Computed properties of CrFePt6 (P4/mmm)

This crystal was built from CrPt3 (Pm-3m) by making a 1 + 1 superlattice of Cr and Fe (110) planes.

The geometry is from PBEsol (VASP, 500 eV cutoff) under symmetry constraints. Values from the machine-learned potential PET-OMat-S follow a separate relaxation.

Computing times, on virtual CPUs of a shared Intel Xeon server
Method | k-points | One run
PBEsol (VASP) | 10×7×7 | not given
rSCAN (Quantum ESPRESSO) | 10×7×7 | 9.3 min on 16 CPUs
MS-B86bl (VASP) | 10×7×7 | not given
PET-OMat-S | n/a | under 1 s on 1 CPU
PBEsol+DMFT (w2dynamics) | 10×6×6 | not given
One run is the wall time to compute the 8-atom cell from scratch, at fixed geometry with those k-points, plus any analysis of its bands, orbitals and charges, which differs between methods. DMFT's k-points and times are for primitive cells, which can have fewer atoms, and one run covers its bands and all the iterations of its loop.

The anisotropy is the energy with the spins across an axis, as a mean over such directions, less that with them along it. Here that axis is the crystal's main axis of symmetry. It is the spin-orbit part alone, with no dipolar or shape energy, for a perfectly ordered crystal at 0 K, from the magnetic force theorem on a finer k-mesh than the one listed (in the first method, 17×12×12). In tests on 17 metals, PBEsol gave the measured sign for 16, but came within a factor of two for only 10. Bulk CrFePt6 (1 + 1 superlattice) was computed with parallel spins. At its relaxed geometry under PBEsol, one antiparallel start ends about 55 meV per magnetic atom higher, and no other order was tried.

The crystal is tetragonal (P4/mmm). Its primitive cell in extended XYZ format, in Å:
8
Lattice="3.8636 0 0 0 5.4579 0 0 0 5.4579" pbc="T T T"
Fe 0 0 0
Cr 0 2.729 2.729
Pt 1.932 1.362 1.362
Pt 1.932 4.096 4.096
Pt 1.932 4.096 1.362
Pt 1.932 1.362 4.096
Pt 0 2.729 0
Pt 0 0 2.729

Property | Method and value
Formation energy (eV/atom) | PBEsol gives −0.195, PET-OMat-S gives −0.228
Spin moment per atom (μB) | PBEsol gives 0.89
Volume per atom (Å³) | PBEsol gives 14.39, PET-OMat-S gives 14.90
Magnetocrystalline anisotropy (positive for an easy axis), in meV/atom | PBEsol gives 0.191

It has no band gap in PBEsol, and the states at the Fermi level are mainly Pt d and Cr d. With levels on about a quarter more k-points along each axis than its usual fine mesh, PBEsol gives a magnetocrystalline anisotropy (positive for an easy axis) of 0.175 meV/atom. Dynamical mean-field theory (PBEsol+DMFT in w2dynamics; U = 4.5 eV and J = 0.7 eV on Cr d; U = 6.6 eV and J = 0.82 eV on Fe d) describes the paramagnet at 600 K. Such results depend on U and J. The paramagnet is a bad metal, in which d electrons of Fe and Cr scatter too strongly to form quasiparticles, so it has no mass enhancement. It has unscreened d moments of up to 3.4 μB.

At 0 K, PET-OMat-S finds no imaginary vibration in a supercell of 64 atoms.